Relaxed structures: Sr6Pt2Pd

Films of Sr6Pt2Pd were cut with (10-10), (11-20) or (10-11) faces. Each has the bulk's composition, and bare surfaces. Indices refer to the conventional cell of the ordered crystal (P-31m). The in-plane lattice was held at the bulk's, and all atoms relaxed.

Sr6Pt2Pd (P-31m), relaxed in PBEsol:
{"group": "P-31m", "cell": {"a": 7.324, "c": 7.022}, "sites": [["Pd", "1a", 0, 0, 0], ["Pt", "2d", "1/3", "2/3", 0.5], ["Sr", "6k", 0, 0.3351, 0.2581]]}

The (10-10) surface of Sr6Pt2Pd (P-31m), 12.7 Å film, relaxed in r2SCAN:
18
Lattice="7.423 0 0 0 7.1331 0 0 0 23.5922" pbc="T T F"
Sr 2.319 1.775 6.496
Pt 0 3.567 6.494
Sr 5.104 5.358 6.496
Pd 3.712 0 8.537
Sr 6.142 1.905 8.553
Sr 1.281 5.228 8.553
Sr 2.456 1.832 10.734
Pt 0 3.567 10.743
Sr 4.967 5.301 10.734
Pt 3.712 3.567 12.85
Sr 6.168 1.832 12.859
Sr 1.255 5.301 12.859
Sr 2.431 1.905 15.04
Sr 4.992 5.228 15.04
Pd 0 0 15.055
Sr 6.031 1.775 17.096
Pt 3.712 3.567 17.098
Sr 1.392 5.358 17.096

The (10-10) surface of Sr6Pt2Pd (P-31m), 12.7 Å film, relaxed in PBEsol:
18
Lattice="7.3237 0 0 0 7.0225 0 0 0 23.5922" pbc="T T F"
Sr 2.309 1.766 6.563
Pt 0 3.511 6.57
Sr 5.014 5.257 6.563
Pd 3.662 0 8.568
Sr 6.081 1.856 8.606
Sr 1.243 5.167 8.606
Sr 2.43 1.802 10.739
Sr 4.893 5.22 10.739
Pt 0 3.511 10.761
Pt 3.662 3.511 12.831
Sr 6.092 1.802 12.853
Sr 1.232 5.22 12.853
Pd 0 0 15.024
Sr 2.419 1.856 14.986
Sr 4.905 5.167 14.986
Sr 5.971 1.766 17.03
Pt 3.662 3.511 17.022
Sr 1.352 5.257 17.03

The (11-20) surface of Sr6Pt2Pd (P-31m), 11.0 Å film, relaxed in r2SCAN:
27
Lattice="7.1331 0 0 0 12.8571 0 0 0 22.7771" pbc="T T F"
Sr 1.875 0 6.515
Sr 1.634 4.274 6.649
Sr 1.634 8.583 6.649
Pt 3.418 2.159 7.656
Pt 3.418 10.698 7.656
Pd 0.055 6.429 8.012
Sr 5.26 0 8.79
Sr 5.166 4.261 8.847
Sr 5.166 8.596 8.847
Sr 1.809 2.144 10.158
Sr 1.809 10.713 10.158
Sr 1.8 6.429 10.374
Pd 0 0 11.389
Pt 3.567 4.243 11.389
Pt 3.567 8.614 11.389
Sr 5.333 6.429 12.403
Sr 5.324 2.144 12.619
Sr 5.324 10.713 12.619
Sr 1.967 4.261 13.93
Sr 1.967 8.596 13.93
Sr 1.873 0 13.987
Pd 7.078 6.429 14.765
Pt 3.715 2.159 15.121
Pt 3.715 10.698 15.121
Sr 5.499 4.274 16.128
Sr 5.499 8.583 16.128
Sr 5.258 0 16.263

The (11-20) surface of Sr6Pt2Pd (P-31m), 11.0 Å film, relaxed in PBEsol:
27
Lattice="7.0225 0 0 0 12.6851 0 0 0 22.7771" pbc="T T F"
Sr 1.832 0 6.601
Sr 1.646 4.216 6.705
Sr 1.646 8.469 6.705
Pt 3.387 2.122 7.71
Pt 3.387 10.563 7.71
Pd 0.063 6.343 7.996
Sr 5.185 0 8.855
Sr 5.112 4.206 8.894
Sr 5.112 8.479 8.894
Sr 1.79 2.117 10.175
Sr 1.79 10.568 10.175
Sr 1.771 6.343 10.356
Pd 0 0 11.389
Pt 3.511 4.197 11.389
Pt 3.511 8.488 11.389
Sr 5.252 6.343 12.421
Sr 5.232 2.117 12.602
Sr 5.232 10.568 12.602
Sr 1.837 0 13.922
Sr 1.91 4.206 13.883
Sr 1.91 8.479 13.883
Pd 6.96 6.343 14.781
Pt 3.636 2.122 15.067
Pt 3.636 10.563 15.067
Sr 5.376 4.216 16.072
Sr 5.376 8.469 16.072
Sr 5.191 0 16.176

The (10-11) surface of Sr6Pt2Pd (P-31m), 14.1 Å film, relaxed in r2SCAN:
27
Lattice="10.2948 0.0038 0 -2.6787 6.9229 0 0 0 26.2438" pbc="T T F"
Sr 9.701 1.232 6.537
Sr 2.787 3.775 7.203
Pt -0.158 3.917 7.551
Sr 7.123 4.117 7.98
Pd 4.914 1.991 8.383
Sr 0.086 6.711 8.61
Pt 7.41 6.861 9.125
Sr 7.112 0.11 9.617
Sr 0.102 2.723 10.251
Sr 4.416 3.059 11.167
Sr 7.697 5.655 11.89
Pt 4.732 5.81 12.351
Sr 1.752 5.98 12.738
Pd -0.429 3.814 13.122
Sr 7.685 1.652 13.505
Pt 4.705 1.821 13.893
Sr 1.74 1.976 14.354
Sr 5.021 4.573 15.077
Sr -0.96 4.904 15.993
Sr 5.004 0.599 16.626
Pt 2.027 0.771 17.119
Sr 9.351 0.92 17.634
Pd 4.523 5.64 17.861
Sr 2.314 3.515 18.264
Pt -0.699 3.71 18.693
Sr 6.65 3.857 19.041
Sr -0.264 6.4 19.707

The (10-11) surface of Sr6Pt2Pd (P-31m), 14.1 Å film, relaxed in PBEsol:
27
Lattice="10.1466 -0.0003 0 -2.6429 6.8302 0 0 0 26.2438" pbc="T T F"
Sr 9.579 1.199 6.629
Sr 2.76 3.73 7.301
Pt -0.143 3.859 7.635
Sr 7.033 4.039 8.07
Pd 4.854 1.945 8.428
Sr 0.09 6.618 8.691
Pt 7.305 6.759 9.187
Sr 7.013 0.102 9.674
Sr 0.11 2.683 10.301
Sr 4.358 3.01 11.185
Sr 7.587 5.575 11.918
Pt 4.662 5.725 12.367
Sr 1.724 5.894 12.743
Pd -0.424 3.762 13.122
Sr 7.575 1.63 13.501
Pt 4.636 1.799 13.876
Sr 1.711 1.949 14.325
Sr 4.94 4.514 15.059
Sr -0.959 4.842 15.943
Sr 4.928 0.592 16.57
Pt 1.993 0.765 17.057
Sr 9.208 0.906 17.552
Pd 4.444 5.58 17.815
Sr 2.265 3.485 18.174
Pt -0.705 3.666 18.609
Sr 6.538 3.795 18.943
Sr -0.281 6.325 19.615
